Orthorhombic GdIr2B2 from first principles

The starting structure is Crystallography Open Database 1510703.

Method
VASP relaxed the atoms and the lattice in PBE+U, with PBE PAW potentials (B, Gd, Ir), a 520 eV cutoff, Gaussian smearing of 0.1 eV, U = 6 eV on Gd f and 6×6×6 k-points along the computed cell's own vectors. The spins are collinear and spin–orbit coupling is left out, so no moment has an orbital part. An atom's moment is the part within a sphere round it, so the atoms' moments needn't add up to the cell's. In a test, a search of spin orders like the one below ended with antiparallel spins for three in four known antiferromagnets, and with parallel ones for seven in eight ferromagnets.

Computing times, on virtual CPUs of a shared Intel Xeon server
Method | k-points | Work | Runs | Total CPU time
PBE+U (VASP) | 6×6×6 | 1 cell of 10 atoms, relaxed | 6 | 7.4 h
A total includes any relaxation, mostly from another method's geometry, and further runs for band edges, spin states, other properties or references, whose cells and meshes can differ.

The PBE+U formation energy is against the pure elements, each relaxed by the same method, and has no fitted corrections. In a test on known compounds, such values lay typically 0.05 eV per atom from measured enthalpies, and over 0.18 in one case of ten. It doesn't show whether the crystal is stable against other compounds.

Structure
The crystal is orthorhombic, Fddd (No. 70, origin choice 1), with a = 5.938 Å, b = 9.343 Å, c = 10.764 Å. These and the sites are of the conventional cell, and the computed one has 10 atoms.

Element | Site | Position | Spin moment in PBE+U (μB)
B | 16f | 0, 0.1807, 0 | −0.01
Gd | 8b | 0, 0, 1/2 | 6.94
Ir | 16g | 0, 0, 0.1286 | 0.00

Results
Property | Method and value
Net spin moment of the 10-atom cell | PBE+U gives 14.58 μB
Formation energy | PBE+U gives −0.723 eV/atom
Volume | PBE+U gives 14.93 Å³ per atom

In PBE+U the state given has parallel spins, and no gap or one of under 0.1 eV. Its spins started with sizes of 7 μB on Gd. The crystal was first relaxed from a start with parallel spins, and two other patterns of signs were then tried at that geometry. The first state is the one given. The nearest other had antiparallel spins that cancel, and lay 13 meV per atom of Gd above it. An order that wasn't tried may lie lower. The relaxation kept the symmetry of the atoms and their starting spins. Any distortions of under 0.02 Å were then averaged out.

Experiment
The measured lattice constant a is 5.83 Å (Jung, 1991), while PBE+U gives 5.938 Å. The measured lattice constant b is 9.275 Å (Jung, 1991), while PBE+U gives 9.343 Å. The measured lattice constant c is 10.772 Å (Jung, 1991), while PBE+U gives 10.764 Å.